Relaxed structures: Hf2ZrVSe8

In Hf2ZrVSe8, one Hf atom in 4 (site 1 of 2) was replaced by Ti, Nb or Ta. All runs used one cell of 24 atoms, in which the atoms and the lattice relaxed.

Hf2ZrVSe8 (P2/m), spin-polarized, relaxed in rVV10:
{"group": "P2/m", "cell": {"a": 6.467, "b": 3.726, "c": 12.261, "beta": 90.01}, "sites": [["Hf", "1a", 0, 0, 0], ["Hf", "1h", 0.5, 0.5, 0.5], ["Se", "2m", 0.3352, 0, 0.3679], ["Se", "2m", 0.3475, 0, 0.8775], ["Se", "2n", 0.1691, 0.5, 0.6333], ["Se", "2n", 0.1768, 0.5, 0.1278], ["V", "1e", 0.5, 0.5, 0], ["Zr", "1c", 0, 0, 0.5]]}

Ti substituting for Hf (site 1 of 2) in Hf2ZrVSe8 (P2/m), 1 in 4, spin-polarized, relaxed in rVV10:
24
Lattice="0 7.4179 0 -6.4333 -3.709 0.0051 -0.0099 3.709 12.2531" pbc="T T T"
Ti -6.204 -0.002 0.136
Se -4.189 -0.002 1.47
Se -1.126 1.929 1.51
Se -4.216 3.707 1.544
Se -1.126 5.486 1.51
Se -5.359 1.847 4.486
Se -2.169 3.707 4.5
Se -5.359 5.568 4.486
Se -2.171 7.416 4.494
Hf -3.229 1.852 6.128
Zr -0.013 3.707 6.128
Hf -3.229 5.563 6.128
Zr -0.011 7.416 6.121
Se -4.285 -0.002 7.768
Se -1.097 1.854 7.766
Se -4.29 3.707 7.753
Se -1.097 5.561 7.766
Se -5.327 1.906 10.745
Se -5.327 5.509 10.745
Se -2.201 7.416 10.702
Se -2.294 3.707 10.762
Hf -0.159 3.707 12.213
V -3.244 5.793 12.205
V -3.244 9.04 12.205

Nb substituting for Hf (site 1 of 2) in Hf2ZrVSe8 (P2/m), 1 in 4, spin-polarized, relaxed in rVV10:
24
Lattice="0 7.4389 0 -6.4506 -3.7194 -0.0102 0.0193 3.7194 12.2865" pbc="T T T"
Nb -6.194 0.005 0.166
Se -1.154 1.94 1.537
Se -4.254 3.724 1.524
Se -1.154 5.509 1.537
Se -4.195 0.005 1.551
Se -5.366 1.863 4.515
Se -2.17 3.724 4.535
Se -5.366 5.586 4.515
Se -2.165 7.444 4.534
Hf -3.232 1.863 6.156
Zr -0.009 3.724 6.16
Hf -3.232 5.586 6.156
Zr -0.004 7.444 6.167
Se -4.296 0.005 7.786
Se -1.1 1.867 7.794
Se -4.298 3.724 7.779
Se -1.1 5.582 7.794
Se -5.358 1.905 10.746
Se -5.358 5.544 10.746
Se -2.203 7.444 10.736
Se -2.282 3.724 10.829
V -3.23 5.786 12.22
V -3.23 9.102 12.22
Hf -0.108 3.724 12.279

Ta substituting for Hf (site 1 of 2) in Hf2ZrVSe8 (P2/m), 1 in 4, spin-polarized, relaxed in rVV10:
24
Lattice="0 7.4427 0 -6.4473 -3.7214 -0.007 0.0131 3.7214 12.2955" pbc="T T T"
Ta -6.221 0 0.132
Se -4.207 0 1.515
Se -1.133 1.94 1.524
Se -4.244 3.721 1.51
Se -1.133 5.503 1.524
Se -5.363 1.859 4.506
Se -2.168 3.721 4.523
Se -5.363 5.584 4.506
Se -2.164 7.443 4.521
Hf -3.229 1.859 6.145
Zr -0.007 3.721 6.148
Hf -3.229 5.583 6.145
Zr -0.003 7.443 6.153
Se -4.29 0 7.775
Se -1.097 1.863 7.782
Se -4.292 3.721 7.767
Se -1.097 5.58 7.782
Se -5.361 1.904 10.741
Se -5.361 5.538 10.741
Se -2.173 7.443 10.737
Se -2.282 3.721 10.826
V -3.223 5.781 12.221
V -3.223 9.104 12.221
Hf -0.105 3.721 12.266
